Computed properties of Ti4Mo (P21/m)

The starting structure is a calculated one from the Alexandria database (agm005545267).

Method
The geometry is from r2SCAN (our DFT code, 500 eV cutoff) under symmetry constraints. Single-point runs followed with the hybrid HSE06 (our DFT code). Values from PBEsol (our DFT code) and the machine-learned potential MACE-MPA-0 follow a separate relaxation.

Computing times, on virtual CPUs of a shared AMD EPYC server
Method | k-points | One run
r2SCAN (our DFT code) | 7×7×4 | 73 s on 1 CPU
r2SCAN (VASP) | 7×7×4 | not given
PBEsol (our DFT code) | 7×7×4 | 44 s on 1 CPU
r2SCAN (our DFT code, second run) | 7×7×4 | 44 s on 1 CPU
HSE06 (our DFT code) | 7×7×4 | 82 s on 6 CPUs
MACE-MPA-0 | n/a | under 1 s on 1 CPU
One run is the wall time to compute the 10-atom cell from scratch, at fixed geometry with those k-points, plus any analysis of its bands, orbitals and charges, which differs between methods.

HSE06 tends to make a metal's bands too wide and its moments too large, so a GGA is often nearer to measurement. The density of states is a broadened average over interpolated bands, and can be 20% or more from the value at the Fermi level itself.

Structure
The crystal is monoclinic, P21/m (No. 11), with a = 4.717 Å, b = 4.353 Å, c = 8.419 Å, β = 105.6°. Its sites are Ti 2e (0.006, 3/4, 0.100), 2e (0.228, 3/4, 0.505), 2e (0.597, 1/4, 0.110), 2e (0.201, 1/4, 0.292); Mo 2e (0.365, 1/4, 0.694).

Properties
Property | r2SCAN | HSE06 | PBEsol | MACE-MPA-0
Formation energy (eV/atom) | 0.013 | n/a | 0.002 | 0.005
Volume per atom (Å³) | 16.65 | n/a | 16.09 | 16.56
Bulk modulus (GPa) | n/a | n/a | 136 | 102
Density of states at E_F (states/eV per atom) | 1.17 | 0.70 | 1.50 | n/a
Shear modulus (GPa) | n/a | n/a | 27 | 14
Debye temperature from elasticity (K) | n/a | n/a | 287 | 206
Highest phonon at Γ (cm⁻¹) | n/a | n/a | 260 | 238

It has no band gap in r2SCAN, and the states at the Fermi level are mainly Ti d. It has none in HSE06 either.

Stability
At 0 K, PBEsol finds no imaginary vibration at the zone centre.